Relaxed structures: Na2H6SeSO10

In Na2H6SeSO10, every Na atom was replaced by Li or Ag. Each began in the structure of Na2H6SeSO10, and the atoms and the lattice relaxed within its symmetry.

Ag2H6SeSO10 (P1), relaxed in r2SCAN:
20
Lattice="-3.9953 3.9644 -0.0807 -4.0091 -3.979 -0.0946 -3.5631 0.0069 7.2405" pbc="T T T"
H -6.925 -0.336 -0.06
O -3.737 2.57 0.904
O -1.523 0.271 1.143
H -4.849 -2.056 1.349
O -4.406 -1.238 1.652
S -4.849 3.105 1.699
H -3.517 -1.517 1.954
O -5.775 2.067 2.133
O -8.123 -0.31 2.886
Ag -5.628 -0.211 3.41
H -8.724 0.29 3.44
O -5.492 -2.592 4.373
O -3.526 -0.399 4.775
H -6.785 1.997 4.973
Se -6.732 -3.105 5.308
O -6.277 1.205 5.256
H -5.403 1.551 5.536
O -7.726 -1.891 5.738
O -9.897 0.299 6.654
Ag -7.358 0.219 7.098

Ag2H6SeSO10 (P1), held on the lattice of Na2H6SeSO10, relaxed in PBEsol:
20
Lattice="-3.9258 3.9102 -0.0625 -3.942 -3.9266 -0.0627 -3.5503 -0.0074 7.2176" pbc="T T T"
H -6.822 -0.391 0.048
O -3.667 2.567 0.919
O -1.49 0.376 1.143
H -4.78 -1.998 1.366
O -4.344 -1.145 1.651
S -4.775 3.129 1.723
H -3.426 -1.41 1.954
O -5.739 2.096 2.117
O -7.996 -0.277 2.955
Ag -5.543 -0.202 3.386
H -8.62 0.345 3.543
O -5.422 -2.583 4.386
O -3.487 -0.513 4.739
H -6.713 1.919 4.975
Se -6.656 -3.145 5.33
O -6.212 1.095 5.251
H -5.312 1.435 5.538
O -7.691 -1.94 5.734
O -9.754 0.238 6.704
Ag -7.276 0.164 7.045
